Relaxed structures: InGaAs2

In InGaAs2, one In atom in 6 (site 2 of 3) was replaced by Zn or Cd. All runs used one cell of 24 atoms, in which the atoms and the lattice relaxed.

InGaAs2 (P1), relaxed in PBEsol (GPAW):
24
Lattice="0.0007 -8.3073 -0.0003 2.4151 4.1532 -6.8092 10.8383 -2.0777 -0.0112" pbc="T T T"
As 6.162 -2.078 -6.762
As 6.161 2.076 -6.762
As 9.652 -4.154 -6.721
As 9.652 -0.001 -6.721
In 4.79 -4.155 -6
Ga 12.013 -4.154 -5.963
In 4.79 -0.001 -6
Ga 12.013 -0.001 -5.963
Ga 8.5 -2.078 -5.94
Ga 8.5 2.076 -5.94
As 8.533 -6.231 -3.476
As 8.533 -2.078 -3.476
As 4.827 -4.155 -3.417
As 11.946 -4.154 -3.443
As 4.827 -0.001 -3.417
As 11.945 0 -3.443
Ga 10.82 -6.231 -2.587
Ga 10.82 -2.077 -2.587
In 3.568 -6.231 -2.54
In 7.274 -4.155 -2.536
In 3.568 -2.078 -2.54
In 7.274 -0.001 -2.536
As 10.715 -6.231 -0.067
As 10.715 -2.077 -0.067

InGaAs2 (P1), relaxed in PBE+D3(BJ) (CP2K):
24
Lattice="0.0006 -8.3571 -0.0001 2.4304 4.1783 -6.8472 10.9114 -2.09 -0.0095" pbc="T T T"
As 9.711 -4.179 -6.753
As 6.209 -2.09 -6.792
As 9.71 0 -6.753
As 6.208 2.088 -6.791
In 4.813 -4.179 -6.035
Ga 12.079 -4.18 -5.996
Ga 8.556 -2.09 -5.977
In 4.813 -0.001 -6.035
Ga 12.079 -0.001 -5.996
Ga 8.555 2.089 -5.977
As 8.609 -6.269 -3.503
As 12.021 -4.179 -3.461
As 8.609 -2.09 -3.503
As 12.02 0 -3.461
As 4.866 -4.179 -3.433
As 4.866 -0.001 -3.433
In 3.591 -6.268 -2.552
Ga 10.899 -6.268 -2.595
In 7.335 -4.18 -2.552
In 3.591 -2.09 -2.552
Ga 10.899 -2.089 -2.595
In 7.335 -0.001 -2.552
As 10.772 -6.269 -0.066
As 10.772 -2.09 -0.066

Zn substituting for In (site 2 of 3) in InGaAs2 (P1), 1 in 6, relaxed in PBEsol (GPAW):
24
Lattice="0.0032 -8.2131 -0.0258 2.3873 4.0845 -6.7295 10.7826 -2.0575 0.0048" pbc="T T T"
As 9.576 -4.125 -6.658
As 6.05 -1.952 -6.641
As 9.603 -0.026 -6.627
As 6.056 1.913 -6.624
In 4.783 -4.131 -5.982
Zn 4.715 -0.026 -5.96
Ga 11.95 -4.097 -5.915
Ga 8.393 -2.074 -5.894
Ga 11.969 -0.058 -5.894
Ga 8.406 2.023 -5.871
As 4.798 -0.009 -3.532
As 8.504 -6.179 -3.437
As 4.793 -4.115 -3.388
As 11.892 -4.121 -3.402
As 8.484 -2.056 -3.436
As 11.898 -0.008 -3.385
In 3.563 -6.218 -2.497
Ga 10.775 -6.176 -2.514
In 7.226 -4.124 -2.508
Ga 10.765 -2.065 -2.548
In 3.556 -2.027 -2.486
In 7.173 -0.011 -2.516
As 0.009 -4.105 -0.021
As 10.668 -2.052 -0.045

Cd substituting for In (site 2 of 3) in InGaAs2 (P1), 1 in 6, relaxed in PBEsol (GPAW):
24
Lattice="0.0038 -8.2681 -0.0104 2.3987 4.1244 -6.7627 10.8755 -2.072 0.0227" pbc="T T T"
As 9.68 -4.155 -6.652
As 6.177 -2.042 -6.677
As 6.157 2.024 -6.68
As 9.662 -0.004 -6.648
In 4.806 -4.142 -5.978
Cd 4.699 -0.016 -6.008
Ga 12.037 -4.137 -5.905
Ga 8.51 -2.089 -5.892
Ga 12.027 -0.022 -5.902
Ga 8.483 2.061 -5.897
As 8.557 -6.21 -3.446
As 4.837 -4.139 -3.38
As 11.988 -4.145 -3.386
As 8.568 -2.072 -3.424
As 4.862 -0.005 -3.426
As 11.989 -0.004 -3.379
In 3.581 -6.236 -2.502
Ga 10.836 -6.21 -2.536
In 7.288 -4.143 -2.506
Ga 10.86 -2.075 -2.537
In 3.575 -2.049 -2.505
In 7.274 -0.008 -2.498
As 10.731 -6.202 -0.042
As 10.768 -2.07 -0.023

Cd substituting for In (site 2 of 3) in InGaAs2 (P1), 1 in 6, relaxed in r2SCAN (VASP):
24
Lattice="0.0037 -8.2713 -0.0156 2.4044 4.1219 -6.769 10.899 -2.0726 0.0208" pbc="T T T"
As 9.702 -4.163 -6.658
As 6.211 -2.056 -6.685
As 9.684 -0.012 -6.651
As 6.194 2.028 -6.688
In 4.818 -4.15 -5.986
Cd 4.709 -0.022 -6.018
Ga 12.052 -4.139 -5.916
Ga 8.535 -2.099 -5.897
Ga 12.044 -0.023 -5.907
Ga 8.513 2.053 -5.902
As 8.584 -6.216 -3.465
As 4.848 -4.144 -3.387
As 12.005 -4.143 -3.393
As 8.594 -2.076 -3.438
As 4.87 -0.007 -3.42
As 12.008 0 -3.383
In 3.589 -6.24 -2.506
Ga 10.851 -6.208 -2.547
In 7.31 -4.15 -2.513
In 3.581 -2.056 -2.51
Ga 10.875 -2.07 -2.545
In 7.294 -0.011 -2.504
As 10.736 -6.201 -0.053
As 10.782 -2.067 -0.028
